LaNi2In (P63/mmc)

LaNi2In was modelled from LaNi2In (Pmma) by relaxing it anew from a structure of space group P63/mmc.

The geometry is from r2SCAN (VASP, 450 eV cutoff) under symmetry constraints. Values from PBEsol (VASP) and the machine-learned potential SevenNet-l3i5 follow a separate relaxation.

Computing times, on virtual CPUs of a shared AMD EPYC server
Method | k-points | One run
r2SCAN (VASP) | 10×10×4 | 3.4 min on 12 CPUs
PBEsol (VASP) | 10×10×4 | 3.4 min on 2 CPUs
MS-PBEl (VASP) | 10×10×4 | 9.4 min on 4 CPUs
SevenNet-l3i5 | n/a | under 1 s on 1 CPU
One run is the wall time to compute the 8-atom cell from scratch, at fixed geometry with those k-points, plus any analysis of its bands, orbitals and charges, which differs between methods.

The properties listed below are for a state with no moment on Ni. The density of states is a broadened average over interpolated bands, and can be 20% or more from the value at the Fermi level itself.

data_LaNi2In
_symmetry_space_group_name_H-M 'P63/mmc'
_symmetry_Int_Tables_number 194
_cell_length_a 4.45
_cell_length_b 4.45
_cell_length_c 9.35
_cell_angle_alpha 90
_cell_angle_beta 90
_cell_angle_gamma 120
loop_
_atom_site_label
_atom_site_fract_x
_atom_site_fract_y
_atom_site_fract_z
Ni1 0.6667 0.3333 0.0471
In1 0 0 0
La1 0.3333 0.6667 0.25

Property | Method and value
Formation energy (eV/atom) | r2SCAN gives −0.382, PBEsol gives −0.366, SevenNet-l3i5 gives −0.379
Volume per atom (Å³) | r2SCAN gives 20.04, PBEsol gives 19.29, SevenNet-l3i5 gives 19.99
Bulk modulus (GPa) | SevenNet-l3i5 gives 73
Density of states at E_F (states/eV per atom) | r2SCAN gives 0.68, PBEsol gives 0.69

It has no band gap in r2SCAN. r2SCAN in the program GPAW has no result, as it didn't converge within the allowed steps.

At 0 K, SevenNet-l3i5 finds no imaginary vibration in a supercell of 32 atoms. In r2SCAN another structure, of space group Pmma, lies 55 meV/atom lower.